Computed properties of Rh2CoNiTi4 (P4/mmm)

Rh2CoNiTi4 was derived from Rh2CoNiAl4 (P4/mmm; itself made from NiAl by substitution) by replacing Al by Ti.

How was it computed?
We optimised the atoms and lattice with plane-wave PBEsol in VASP, keeping the symmetry. For comparison we relaxed it with the machine-learned potential PET-OMat-S.

Computing times, on virtual CPUs of a shared server
Method | k-points | One run
PBEsol (VASP) | 6×6×12 | 1.8 min on 6 CPUs
PET-OMat-S | n/a | under 1 s on 1 CPU
One run is the wall time to compute the 8-atom cell from scratch, at fixed geometry with those k-points, plus any analysis of its bands, orbitals and charges, which differs between methods.

The density of states is a broadened average over interpolated bands, and can be 20% or more from the value at the Fermi level itself. The spins were started parallel, and another order may lie lower.

Where are the atoms?
data_Rh2CoNiTi4
_symmetry_space_group_name_H-M 'P4/mmm'
_symmetry_Int_Tables_number 123
_cell_length_a 6.09
_cell_length_b 6.09
_cell_length_c 2.964
_cell_angle_alpha 90
_cell_angle_beta 90
_cell_angle_gamma 90
loop_
_atom_site_label
_atom_site_fract_x
_atom_site_fract_y
_atom_site_fract_z
Ti1 0.2488 0.2488 0.5
Co1 0 0 0
Ni1 0.5 0.5 0
Rh1 0 0.5 0

What is known of its stability?
At 0 K, PET-OMat-S finds it unstable, with imaginary vibration at the zone centre (down to 40i cm⁻¹).

What does the calculation predict?
Property | PBEsol | PET-OMat-S
Formation energy (eV/atom) | −0.544 | −0.538
Spin moment per atom (μB) | 0.14 | n/a
Volume per atom (Å³) | 13.74 | 14.29
Bulk modulus (GPa) | n/a | 168
Density of states within 0.4 eV of E_F (states/eV per atom) | 1.19 | n/a

It has no band gap in PBEsol.